Rb3NbSeTe3 (R3m)

The starting structure is a calculated one from the Open Quantum Materials Database.

How was it computed?
r2SCAN: meta-GGA DFT (our DFT code), gave the structure
HSE06: hybrid DFT (VASP), relaxed for itself
PBEsol: plane-wave DFT (Quantum ESPRESSO), relaxed for itself

Computing times, on virtual CPUs of a shared AMD EPYC server
Method | k-points | One run
r2SCAN (our DFT code) | 4×4×4 | 69 s on 1 CPU
PBEsol (Quantum ESPRESSO) | 4×4×4 | not given
r2SCAN+rVV10 (our DFT code) | 4×4×4 | 31 s on 1 CPU
DD-RSH-CAM (VASP) | 2×2×2 | not given
HSE06 (VASP) | 3×3×3 | not given
PBEsol+DMFT (w2dynamics) | 6×6×6 | not given
One run is the wall time to compute the 8-atom cell from scratch, at fixed geometry with those k-points, plus any analysis of its bands, orbitals and charges, which differs between methods. One run of DD-RSH-CAM (VASP) leaves out the run for its permittivity. Semilocal runs correct the energies, forces and stresses of HSE06 (VASP) for a coarse k-mesh, and a single run's time leaves them out. DMFT's k-points and times are for primitive cells, which can have fewer atoms, and one run covers its bands and all the iterations of its loop.

Spin-orbit coupling is left out of the properties listed below, though the crystal holds Te. The HSE06 k-mesh is coarse, which can put its gap about 0.05 eV off.

Where are the atoms?
The crystal is trigonal (R3m). Its primitive cell in fractional coordinates:
a, b, c = 7.685, 7.685, 7.685 Å; α, β, γ = 110.38°, 110.38°, 110.38°
Se 0.0559 0.0559 0.0559
Rb 0.8485 0.3084 0.8485
Rb 0.3084 0.8485 0.8485
Rb 0.8485 0.8485 0.3084
Nb 0.3792 0.3792 0.3792
Te 0.3766 0.7218 0.3766
Te 0.7218 0.3766 0.3766
Te 0.3766 0.3766 0.7218

What does the calculation predict?
Band gap (eV): r2SCAN gives 1.48, HSE06 gives 1.95, PBEsol gives 1.16
Formation energy (eV/atom): r2SCAN gives −1.077, HSE06 gives −0.997, PBEsol gives −0.809
Volume per atom (Å³): r2SCAN gives 42.13, HSE06 gives 42.82, PBEsol gives 39.87
Mean static permittivity: r2SCAN gives 8.4
Harmonic-mean electron mass (m_e): r2SCAN gives 1.033, HSE06 gives 0.966

In r2SCAN the gap is direct; the valence edge is mainly Te p; the conduction edge is mainly Nb d. BLYP in our DFT code disagrees on the volume per atom, giving 47.54 Å³. The hybrid DD-RSH-CAM in the program VASP disagrees on the band gap, giving 2.62 eV. Dynamical mean-field theory (PBEsol+DMFT in w2dynamics; U = 3 eV and J = 0.48 eV on Nb d; a static U of 3 eV on Se p and 2 eV on Te p) describes the paramagnet at 600 K. Such results depend on U and J, and a gap is typically 0.6 eV off. The paramagnet is an insulator, whose states are 1% Nb d just below the gap and 62% just above. It has a gap of about 1.4 eV and no large unscreened d moment.

What is known of its stability?
At 0 K, r2SCAN finds no imaginary vibration at the zone centre, though PBEsol in our DFT code finds almost no stiffness against one strain.